Orthorhombic PtV2O6 from first principles

The starting structure is that of PdP2O6 (Pmna), with P replaced by V, and Pd replaced by Pt.

Method
VASP relaxed the atoms and the lattice in PBE+U, with PBE PAW potentials (O, V_pv, Pt), a 520 eV cutoff, Gaussian smearing of 0.05 eV, U = 3.25 eV on V d and 2×4×4 k-points along the computed cell's own vectors. r2SCAN was run once at that geometry, with no U, from the same starting spins. The spins are collinear and spin–orbit coupling is left out, so no moment has an orbital part. An atom's moment is the part within a sphere round it, so the atoms' moments needn't add up to the cell's.

Computing times, on virtual CPUs of a shared Intel Xeon server
Method | k-points | Work | Runs | Total CPU time
PBE+U (VASP) | 2×4×4 | 1 cell of 18 atoms, relaxed | 4 | 2.8 h
r2SCAN (VASP) | 2×4×4 | 1 cell of 18 atoms, fixed geometry | 1 | 91 min
A total includes any relaxation, mostly from another method's geometry, and further runs for band edges, spin states, other properties or references, whose cells and meshes can differ.

The atoms moved far, or the cell changed much in shape, as it relaxed. So its bonds may not be those of the starting structure. The PBE+U formation energy is against the pure elements, each relaxed by the same method but with no U on V. It includes the fitted corrections of Wang et al. (2021) that the Materials Project uses: −0.687 eV for each O and −1.700 eV for each V. In a test on known compounds, such values lay typically 0.05 eV per atom from measured enthalpies, and over 0.18 in one case of ten. It doesn't show whether the crystal is stable against other compounds.

Structure
The crystal is orthorhombic, Cmmm (No. 65), with a = 5.852 Å, b = 13.570 Å, c = 5.533 Å. These and the sites are of the conventional cell, and the computed one has 18 atoms.

Element | Site | Position | Spin moment in PBE+U (μB) | Spin moment in r2SCAN (μB)
O | 4f | 1/4, 1/4, 1/2 | 0.00 | 0.00
O | 8n | 0, 0.1028, 0.2455 | 0.00 | 0.00
V | 4j | 0, 0.1729, 1/2 | 0.00 | 0.00
Pt | 2a | 0, 0, 0 | 0.00 | 0.00

Results
Net spin moment of the 18-atom cell: PBE+U gives 0.00 μB, r2SCAN gives 0.00 μB
Formation energy: PBE+U gives −1.963 eV/atom
Volume: PBE+U gives 24.41 Å³ per atom

In PBE+U the state given has no atom with a moment of 0.1 μB or more, and a gap at the computed k-points. Its spins started with sizes of 3 μB on V. The crystal was first relaxed from a start with parallel spins, and two other patterns of signs were then tried at that geometry. Both ended with much the same moments as the first. An order that wasn't tried may lie lower. The relaxation kept the symmetry of the atoms and their starting spins. Any distortions of under 0.02 Å were then averaged out. The crystal started in the space group Pmna and ended in Cmmm.